Relaxed structures: Ga6NP3As2

One point defect at a time was put into Ga6NP3As2: N-on-P antisite (site 2 of 3); As vacancy (site 1 of 2). The perfect cell has 24 atoms. Its lattice was held, and the atoms relaxed.

Ga6NP3As2 (P1), relaxed in r2SCAN+D3(BJ):
24
Lattice="0.0003 7.5728 0.0041 -2.1841 -3.7831 6.1894 9.8008 -1.8928 -0.0105" pbc="T T T"
Ga -0.009 0.001 0.042
Ga -0.008 3.787 0.044
P 8.656 0.001 0.707
P 8.656 3.788 0.709
As 5.462 1.892 0.766
As 5.462 5.678 0.768
As 2.22 0.001 0.853
As 2.22 3.787 0.855
Ga 8.657 0.003 3.043
Ga 8.657 3.789 3.045
Ga 5.238 -1.892 3.263
Ga 2.451 0.002 3.257
Ga 5.238 1.895 3.265
Ga 2.451 3.788 3.259
P 1.15 -1.891 3.808
P 1.15 1.895 3.81
P 7.544 -1.891 3.894
N 4.342 0.002 3.901
P 7.544 1.896 3.896
N 4.342 3.789 3.903
Ga 4.36 -3.784 5.905
Ga 4.361 0.002 5.907
Ga 1.075 -1.889 6.093
Ga 1.075 1.898 6.096

A neutral N-on-P antisite (site 2 of 3) in Ga6NP3As2 (P1), 24-atom cell, relaxed in r2SCAN:
24
Lattice="-0.0005 7.606 0.0049 -2.1948 -3.7988 6.2175 9.8517 -1.9022 -0.0105" pbc="T T T"
Ga 3.257 1.871 -0.001
Ga 9.837 1.95 0.019
P 8.733 0.036 0.717
P 8.669 3.833 0.68
As 2.139 -0.05 0.809
As 5.502 1.87 0.843
As 5.519 5.663 0.754
As 2.238 3.821 0.869
Ga 8.586 0.224 3.128
Ga 8.643 3.683 3.134
Ga 5.714 2.351 3.243
Ga 5.22 -1.873 3.309
Ga 2.375 -0.117 3.262
Ga 2.517 3.735 3.282
P 1.131 1.886 3.822
P 1.113 -2.019 3.899
P 7.568 -1.851 3.9
N 4.205 -0.322 3.949
N 7.595 2.014 3.898
N 4.475 3.809 3.943
Ga 4.343 -0.078 5.873
Ga 4.428 -3.82 5.974
Ga 7.608 1.933 5.987
Ga 1.114 1.912 6.116

A neutral N-on-P antisite (site 2 of 3) in Ga6NP3As2 (P1), 24-atom cell, relaxed in PBEsol:
24
Lattice="0 7.5897 0.0014 -2.1862 -3.7937 6.2056 9.8207 -1.8975 -0.0065" pbc="T T T"
Ga 9.806 1.944 0.028
P 8.706 0.032 0.725
P 8.64 3.826 0.69
As 2.132 -0.048 0.809
As 5.484 1.869 0.833
As 5.51 5.653 0.763
As 2.237 3.823 0.871
Ga 8.55 0.228 3.131
Ga 8.604 3.665 3.132
Ga 5.67 2.293 3.249
Ga 5.21 -1.878 3.31
Ga 2.374 -0.107 3.255
Ga 2.517 3.728 3.28
P 1.123 1.884 3.799
P 1.111 -2.013 3.88
P 7.549 -1.854 3.901
N 4.219 -0.287 3.929
N 7.569 1.993 3.893
N 4.46 3.798 3.934
Ga 4.338 -0.072 5.862
Ga 4.417 -3.811 5.96
Ga 7.583 1.923 5.973
Ga 1.12 1.91 6.091
Ga 1.055 -1.921 6.192

A neutral N-on-P antisite (site 2 of 3) in Ga6NP3As2 (P1), 24-atom cell, relaxed in r2SCAN+D3(BJ):
24
Lattice="0.0003 7.5728 0.0041 -2.1841 -3.7831 6.1894 9.8008 -1.8928 -0.0105" pbc="T T T"
Ga 9.787 1.937 0.022
P 8.687 0.031 0.718
P 8.626 3.815 0.683
As 2.128 -0.043 0.805
As 5.475 1.863 0.835
As 5.492 5.641 0.756
As 2.227 3.809 0.867
Ga 8.537 0.224 3.118
Ga 8.594 3.661 3.12
Ga 2.366 -0.103 3.244
Ga 5.663 2.297 3.237
Ga 5.199 -1.864 3.291
Ga 2.506 3.721 3.269
P 1.119 1.881 3.8
P 1.11 -2.005 3.875
P 7.532 -1.847 3.883
N 4.206 -0.284 3.919
N 7.553 1.992 3.88
N 4.451 3.788 3.923
Ga 4.325 -0.07 5.849
Ga 4.403 -3.803 5.945
Ga 7.567 1.92 5.96
Ga 1.108 1.907 6.086
Ga 1.056 -1.914 6.182

A neutral As vacancy (site 1 of 2) in Ga6NP3As2 (P1), 24-atom cell, relaxed in r2SCAN:
23
Lattice="-0.0005 7.606 0.0049 -2.1948 -3.7988 6.2175 9.8517 -1.9022 -0.0105" pbc="T T T"
Ga 0.071 3.738 0.008
Ga 3.873 1.682 0.232
P 8.562 0.074 0.681
P 8.805 3.775 0.749
As 2.359 3.601 0.82
As 5.468 5.685 0.757
As 2.258 -0.046 0.883
Ga 5.188 2.356 2.935
Ga 8.672 0.03 3.04
Ga -1.109 -1.887 3.154
Ga 2.373 3.837 3.226
Ga 5.198 -1.9 3.338
Ga 2.404 -0.112 3.324
P 1.141 1.874 3.819
P 7.494 1.944 3.837
P 7.557 -1.885 3.885
N 4.28 3.936 3.891
N 4.243 -0.3 4.006
P 1.157 -1.954 4.05
Ga 4.552 0.145 5.807
Ga 4.163 -3.639 5.893
Ga 1.027 1.813 6.122
Ga 7.598 -5.615 6.196

A neutral As vacancy (site 1 of 2) in Ga6NP3As2 (P1), 24-atom cell, relaxed in PBEsol:
23
Lattice="0 7.5897 0.0014 -2.1862 -3.7937 6.2056 9.8207 -1.8975 -0.0065" pbc="T T T"
Ga 0.082 3.724 0.003
Ga 3.952 1.682 0.278
P 8.53 0.076 0.679
As 5.456 5.689 0.747
As 2.37 3.582 0.815
P 8.786 3.762 0.751
As 2.246 -0.016 0.864
Ga 8.646 0.028 3.035
Ga 5.086 2.184 3.007
Ga -1.109 -1.89 3.151
Ga 2.372 3.85 3.223
Ga 5.181 -1.902 3.315
Ga 2.395 -0.098 3.307
P 1.136 1.881 3.797
P 7.452 1.928 3.814
P 7.531 -1.883 3.876
N 4.266 -0.221 3.949
N 4.265 3.924 3.881
P 1.154 -1.936 4.075
Ga 4.524 0.115 5.806
Ga 4.154 -3.603 5.879
Ga 1.019 1.818 6.103
Ga 7.56 -5.604 6.169

A neutral As vacancy (site 1 of 2) in Ga6NP3As2 (P1), 24-atom cell, relaxed in r2SCAN+D3(BJ):
23
Lattice="0.0003 7.5728 0.0041 -2.1841 -3.7831 6.1894 9.8008 -1.8928 -0.0105" pbc="T T T"
Ga 0.079 3.72 0.006
Ga 3.899 1.685 0.27
P 8.518 0.076 0.675
P 8.762 3.754 0.749
As 5.445 5.668 0.743
As 2.355 3.591 0.819
As 2.243 -0.027 0.867
Ga 8.627 0.028 3.024
Ga 5.117 2.252 2.964
Ga -1.103 -1.883 3.145
Ga 2.359 3.829 3.215
Ga 5.174 -1.894 3.302
Ga 2.384 -0.106 3.298
P 1.131 1.871 3.795
P 7.44 1.93 3.806
P 7.516 -1.877 3.864
N 4.26 3.912 3.868
N 4.243 -0.253 3.953
P 1.155 -1.939 4.057
Ga 4.519 0.125 5.784
Ga 4.145 -3.603 5.867
Ga 1.017 1.814 6.091
Ga 7.549 -5.592 6.158
